Relaxed structures: InGa3Te2Se2

Hydrostatic pressure was applied to InGa3Te2Se2. The atoms and the lattice relaxed at each pressure.

InGa3Te2Se2 (P3m1), at 1 GPa, relaxed in PBE+D3(BJ) (VASP):
{"group": "P3m1", "cell": {"a": 3.969, "c": 16.113}, "sites": [["Ga", "1a", 0, 0, 0.9139], ["Ga", "1c", "2/3", "1/3", 0.4258], ["Ga", "1c", "2/3", "1/3", 0.5775], ["In", "1a", 0, 0, 0.0747], ["Se", "1b", "1/3", "2/3", 0.3593], ["Se", "1b", "1/3", "2/3", 0.6442], ["Te", "1c", "2/3", "1/3", 0.1725], ["Te", "1c", "2/3", "1/3", 0.8321]]}

InGa3Te2Se2 (P3m1), at 2 GPa, relaxed in PBE+D3(BJ) (VASP):
{"group": "P3m1", "cell": {"a": 3.94, "c": 15.924}, "sites": [["Ga", "1a", 0, 0, 0.9133], ["Ga", "1c", "2/3", "1/3", 0.4254], ["Ga", "1c", "2/3", "1/3", 0.578], ["In", "1a", 0, 0, 0.0751], ["Se", "1b", "1/3", "2/3", 0.3576], ["Se", "1b", "1/3", "2/3", 0.6458], ["Te", "1c", "2/3", "1/3", 0.1745], ["Te", "1c", "2/3", "1/3", 0.8303]]}

InGa3Te2Se2 (P3m1), at 4 GPa, relaxed in PBE+D3(BJ) (VASP):
{"group": "P3m1", "cell": {"a": 3.887, "c": 15.673}, "sites": [["Ga", "1a", 0, 0, 0.9125], ["Ga", "1c", "2/3", "1/3", 0.425], ["Ga", "1c", "2/3", "1/3", 0.5785], ["In", "1a", 0, 0, 0.0752], ["Se", "1b", "1/3", "2/3", 0.3553], ["Se", "1b", "1/3", "2/3", 0.6484], ["Te", "1c", "2/3", "1/3", 0.1772], ["Te", "1c", "2/3", "1/3", 0.8277]]}
